Trigonal LiIn3O2 from first principles

This crystal was modelled from AgCu3O2 (R-3m; itself made from Cu2O by substitution) by replacing Ag by Li, then replacing Cu by In.

Method
Structure relaxed by PBEsol in the program VASP. Relaxed separately: the machine-learned potential SevenNet-l3i5.

Computing times, on virtual CPUs of a shared server
Method | k-points | One run
PBEsol (VASP) | 8×8×8 | 99 s on 1 CPU
SevenNet-l3i5 | n/a | under 1 s on 1 CPU
One run is the wall time to compute the 6-atom cell from scratch, at fixed geometry with those k-points, plus any analysis of its bands, orbitals and charges, which differs between methods.

The cell's proportions changed by 22% as it relaxed. A machine-learned potential finds that this structure, once disturbed, distorts and gains at least 217 meV per atom. The density of states is a broadened average over interpolated bands, and can be 20% or more from the value at the Fermi level itself.

Structure
Trigonal, R-3m (No. 166, hexagonal axes), with a = 7.338 Å, c = 7.452 Å
O 6c (0, 0, 0.237)
In 9e (0, 1/2, 0)
Li 3a (0, 0, 0)

Stability
At 0 K, PBEsol finds it unstable, with imaginary vibration at the zone centre (down to 71i cm⁻¹).

Properties
Method | Formation energy (eV/atom) | Volume per atom (Å³) | Density of states at E_F (states/eV per atom) | Highest phonon at Γ (cm⁻¹)
PBEsol | −0.708 | 19.31 | 0.48 | 832
SevenNet-l3i5 | −0.657 | 20.99 | n/a | 786

It has no band gap in PBEsol, and the states at the Fermi level are mainly O p and In p. Local-orbital LDA in the program SIESTA disagrees on the formation energy, giving −0.902 eV/atom.